Relaxed structures: Ag5Hg4P8Cl5

One point defect at a time was put into Ag5Hg4P8Cl5: P vacancy (next to 1 Ag, 2 Hg and 1 P); Ag vacancy (3-fold site); Cu interstitial. The perfect cell has 44 atoms. Its lattice was held, and the atoms relaxed.

Ag5Hg4P8Cl5 (C2/m), relaxed in r2SCAN:
{"group": "C2/m", "cell": {"a": 14.526, "b": 11.008, "c": 6.302, "beta": 104.04}, "sites": [["Ag", "2a", 0, 0, 0], ["Ag", "4g", 0, 0.3555, 0], ["Ag", "4i", 0.2063, 0.5, 0.9452], ["Cl", "2c", 0, 0, 0.5], ["Cl", "8j", 0.1395, 0.1656, 0.0239], ["Hg", "8j", 0.1542, 0.1716, 0.5319], ["P", "4i", 0.1423, 0.5, 0.555], ["P", "4i", 0.2406, 0.5, 0.3417], ["P", "8j", 0.0526, 0.3478, 0.4006]]}

Ag5Hg4P8Cl5 (C2/m), relaxed in PBEsol:
{"group": "C2/m", "cell": {"a": 14.337, "b": 10.936, "c": 6.213, "beta": 103.43}, "sites": [["Ag", "2a", 0, 0, 0], ["Ag", "4g", 0, 0.3592, 0], ["Ag", "4i", 0.2094, 0.5, 0.9429], ["Cl", "2c", 0, 0, 0.5], ["Cl", "8j", 0.1384, 0.1637, 0.0248], ["Hg", "8j", 0.1538, 0.1714, 0.5296], ["P", "4i", 0.1427, 0.5, 0.5568], ["P", "4i", 0.2415, 0.5, 0.3375], ["P", "8j", 0.053, 0.3479, 0.3976]]}

A neutral P vacancy (next to 1 Ag, 2 Hg and 1 P) in Ag5Hg4P8Cl5 (C2/m), 44-atom cell, relaxed in r2SCAN:
43
Lattice="5.7582 -5.5042 6.0915 5.7582 5.5042 6.0915 -8.7677 -5.5042 6.1478" pbc="T T T"
Hg -2.882 -1.875 2.89
Cl -0.45 0 2.919
Hg 1.732 -1.852 3.25
Hg 1.732 1.852 3.25
Cl -3.56 -1.854 5.931
Cl 3.776 -3.644 5.983
Cl 0.411 -1.848 6.011
Cl 3.776 3.644 5.983
Ag 5.728 -5.504 6.2
Ag -1.687 -3.971 6.153
Ag -4.347 -5.504 6.489
Ag 2.023 0 6.664
P 1.505 -5.504 8.221
P -1.395 -7.174 8.594
P -1.395 -3.834 8.594
P 5.978 -1.646 8.55
P 5.978 1.646 8.55
P 3.032 0 8.813
P -4.481 -5.504 8.926
Hg 2.876 -3.629 8.982
Hg -4.467 -1.91 9.041
P -0.28 -5.504 9.502
Hg -0.107 -1.908 9.464
P 7.036 0 9.524
P -3.252 -7.127 9.812
P -3.252 -3.881 9.812
P 4.135 -1.662 9.761
P 4.135 1.662 9.761
P 1.293 0 10.157
Ag -0.027 -5.504 11.915
Ag 7.457 0 11.889
Cl 2.198 -3.651 12.022
Cl 6.169 -3.657 12.103
Ag -2.776 -7.044 12.232
Ag 4.137 -5.504 12.207
Ag -2.776 -3.965 12.232
Ag 4.071 -1.533 12.245
Cl -1.04 -9.191 12.281
Cl -1.04 -1.817 12.281
P 0.002 -5.504 14.345
Cl 3.548 -5.504 15.038
Hg 1.291 -3.595 15.132
Hg 5.652 -3.596 15.555

A neutral P vacancy (next to 1 Ag, 2 Hg and 1 P) in Ag5Hg4P8Cl5 (C2/m), 44-atom cell, relaxed in PBEsol:
43
Lattice="5.716 -5.4679 6.0514 5.716 5.4679 6.0514 -8.621 -5.4679 6.0296" pbc="T T T"
Ag -0.024 0 0.165
Hg -2.824 -1.859 2.85
Cl -0.401 0 2.861
Hg 1.769 -1.819 3.219
Hg 1.769 1.819 3.219
Cl -3.492 -1.821 5.823
Cl 3.785 -3.652 5.918
Cl 0.388 -1.829 5.878
Cl 3.785 3.652 5.918
Ag -1.712 -3.973 6.074
Ag -4.296 -5.468 6.423
Ag 1.857 0 6.696
P 1.549 -5.468 8.099
P -1.347 -7.124 8.467
P -1.347 -3.812 8.467
P 5.984 -1.652 8.477
P 5.984 1.652 8.477
P 3.04 0 8.704
P -4.455 -5.468 8.835
Hg 2.892 -3.609 8.902
Hg -4.353 -1.89 8.942
P -0.226 -5.468 9.385
Hg -0.07 -1.899 9.358
P 7.005 0 9.473
P -3.176 -7.073 9.725
P -3.176 -3.863 9.725
P 4.129 -1.65 9.683
P 4.129 1.65 9.683
P 1.321 0 10.078
Ag 0.086 -5.468 11.756
Ag 7.516 0 11.772
Cl 2.224 -3.646 11.874
Cl 6.104 -3.639 11.93
Cl -0.972 -9.149 12.117
Ag -2.55 -6.953 12.076
Ag 4.131 -5.468 12.092
Ag -2.55 -3.983 12.076
Cl -0.972 -1.787 12.117
Ag 4.004 -1.495 12.125
P 0.1 -5.468 14.154
Cl 3.601 -5.468 14.826
Hg 1.363 -3.578 14.993
Hg 5.646 -3.569 15.409

A neutral Ag vacancy (3-fold site) in Ag5Hg4P8Cl5 (C2/m), 44-atom cell, spin-polarized, relaxed in r2SCAN:
43
Lattice="5.7582 -5.5042 6.0915 5.7582 5.5042 6.0915 -8.7677 -5.5042 6.1478" pbc="T T T"
Hg -2.944 -1.903 2.849
Cl -0.738 -0.025 3.031
Hg 1.437 -1.902 3.277
P 2.783 -0.006 4.028
Cl 3.814 -3.674 5.953
Cl -3.448 -1.797 5.993
Cl 3.82 3.667 5.953
Ag 5.758 -5.502 6.091
Ag -1.505 -3.749 6.12
Ag 5.758 -1.551 6.091
Ag 5.758 1.537 6.091
Cl 0.439 -1.797 6.247
Ag -4.633 -5.462 6.468
Ag 2.768 0.041 6.467
P 1.507 -5.483 8.202
P -1.375 -7.192 8.413
P -1.334 -3.842 8.566
P 5.873 -1.694 8.569
P 5.92 1.661 8.556
P -4.245 -5.531 8.854
P 3.037 -0.066 8.88
Hg 2.831 -3.593 9.044
Hg -4.446 -1.902 8.963
Cl -2.272 -0.025 9.208
Hg 7.189 -3.617 9.356
Hg -0.065 -1.903 9.39
P -0.288 -5.571 9.451
P 6.994 -0.027 9.477
P -3.124 -7.198 9.762
P -3.171 -3.843 9.775
P 4.083 1.662 9.764
P 4.124 -1.687 9.918
P 1.242 0.021 10.128
Ag -0.019 -5.463 11.864
Ag 7.382 0.043 11.862
Cl 2.193 -3.773 12.061
Ag 4.254 -5.393 12.211
Cl -1.065 -9.178 12.378
Cl 6.314 -3.773 12.361
Cl -1.071 -1.837 12.378
P -0.034 -5.51 14.302
Hg 1.318 -3.617 15.067
Hg 5.676 -3.593 15.378

A neutral Ag vacancy (3-fold site) in Ag5Hg4P8Cl5 (C2/m), 44-atom cell, spin-polarized, relaxed in PBEsol (doubtful):
43
Lattice="5.716 -5.4679 6.0514 5.716 5.4679 6.0514 -8.621 -5.4679 6.0296" pbc="T T T"
Hg -2.888 -1.892 2.814
Cl -0.712 -0.023 2.999
Hg 1.43 -1.889 3.243
P 2.758 -0.004 4.008
Cl 3.852 -3.697 5.914
Cl -3.333 -1.758 5.921
Cl 3.848 3.692 5.919
Ag -1.453 -3.753 6.04
Ag 5.716 -1.474 6.051
Ag 5.716 1.49 6.051
Ag 5.716 5.464 6.051
Cl 0.428 -1.758 6.159
Ag -4.564 -5.377 6.368
Ag 2.806 0.051 6.401
P 1.548 -5.443 8.105
P -1.3 -7.139 8.271
P -1.258 -3.825 8.441
P 5.844 -1.678 8.491
P 5.899 1.648 8.471
P -4.139 -5.492 8.702
Hg -4.335 -1.889 8.838
P 3.05 -0.075 8.773
Hg 2.841 -3.567 8.978
Cl -2.193 -0.023 9.082
Hg 7.144 -3.59 9.277
Hg -0.017 -1.892 9.267
P -0.239 -5.543 9.36
P 6.95 -0.024 9.43
P -3.033 -7.146 9.641
P -3.088 -3.82 9.661
P 4.069 1.643 9.692
P 4.111 -1.671 9.862
P 1.263 0.025 10.027
Ag 0.005 -5.417 11.731
Ag 7.375 0.091 11.764
Cl 2.274 -3.81 11.946
Ag 4.263 -5.409 12.092
Cl -1.041 -9.165 12.219
Cl 6.253 -3.81 12.237
Cl -1.037 -1.776 12.214
P 0.053 -5.472 14.124
Hg 1.383 -3.59 14.906
Hg 5.686 -3.567 15.205

A neutral Cu interstitial in Ag5Hg4P8Cl5 (C2/m), 44-atom cell, relaxed in r2SCAN:
45
Lattice="5.7582 -5.5042 6.0915 5.7582 5.5042 6.0915 -8.7677 -5.5042 6.1478" pbc="T T T"
Hg -3.024 -1.982 2.646
Hg 1.511 -1.926 3.131
Cl -0.747 -0.078 3.071
P 2.799 -0.038 4.005
Ag -1.164 -0.913 5.611
Ag 1.026 -5.155 5.816
Cl 4.015 -3.813 6.019
Cl -3.499 -1.779 5.958
Cl 3.629 3.412 5.966
Ag -1.801 -3.988 6.096
Ag 5.607 1.421 6.076
Cl 0.943 -2.218 6.247
Ag 5.717 5.376 6.158
Ag 3.048 -0.263 6.413
Ag -4.43 -5.569 6.463
P 1.472 -5.473 8.172
P -1.351 -3.791 8.523
P 5.928 1.651 8.484
P -1.307 -7.184 8.6
P 5.955 -1.694 8.598
P 3.072 -0.043 8.836
P -4.207 -5.5 8.864
Hg 2.812 -3.597 8.962
Hg -4.456 -1.884 8.991
Hg -0.018 -1.9 9.349
Hg 7.264 -3.603 9.395
P -0.271 -5.452 9.495
P 6.983 0.022 9.511
P 4.093 1.702 9.705
P -3.126 -7.154 9.835
P -3.15 -3.799 9.779
P 4.13 -1.704 9.824
P 1.309 -0.015 10.136
Ag -0.266 -5.433 11.944
Cl 1.959 -3.471 12.077
Ag -2.878 -7.096 12.279
Cl -1.103 -1.685 12.288
Ag 4.229 -1.341 12.26
Cl -0.87 -9.048 12.391
Cl 6.047 -4.063 12.356
Cu 3.904 -4.093 12.869
P -0.013 -5.47 14.375
Cl 3.596 -5.378 14.884
Hg 1.279 -3.574 15.208
Hg 5.827 -3.508 15.614

A neutral Cu interstitial in Ag5Hg4P8Cl5 (C2/m), 44-atom cell, relaxed in PBEsol:
45
Lattice="5.716 -5.4679 6.0514 5.716 5.4679 6.0514 -8.621 -5.4679 6.0296" pbc="T T T"
Hg -2.942 -1.949 2.587
Hg 1.529 -1.905 3.073
Cl -0.714 -0.075 3.069
P 2.795 -0.032 3.982
Ag -1.007 -0.938 5.564
Ag 0.748 -5.152 5.764
Cl -3.316 -1.753 5.916
Cl 3.685 3.372 5.939
Ag -1.864 -3.954 6.025
Cl 4.139 -3.795 6.009
Ag 5.436 1.298 6.037
Cl 1.066 -2.226 6.2
Cl 0.369 1.379 6.193
Ag 5.668 5.242 6.152
Ag -4.417 -5.453 6.368
Ag 2.978 -0.3 6.358
P 1.503 -5.434 8.032
P -1.226 -7.132 8.447
P -1.257 -3.756 8.389
P 5.924 1.647 8.378
P 5.951 -1.678 8.514
P -4.076 -5.444 8.718
P 3.115 -0.026 8.725
Hg 2.846 -3.573 8.819
Hg -4.329 -1.865 8.812
Hg 0.051 -1.876 9.227
Hg 7.228 -3.577 9.319
P -0.208 -5.411 9.398
P 6.947 0.036 9.466
P 4.11 1.715 9.632
P -3.028 -7.112 9.7
P -3.042 -3.75 9.67
P 4.125 -1.7 9.736
P 1.361 0.003 10.026
Ag -0.49 -5.411 11.808
Cl 2.057 -3.444 11.951
Ag -2.862 -7.11 12.121
Ag 4.022 -1.33 12.141
Cl -0.932 -1.586 12.174
Cl -0.676 -8.911 12.26
Cu 3.96 -4.086 12.81
P 0.065 -5.428 14.162
Cl 3.638 -5.332 14.786
Hg 1.356 -3.538 14.974
Hg 5.84 -3.478 15.43
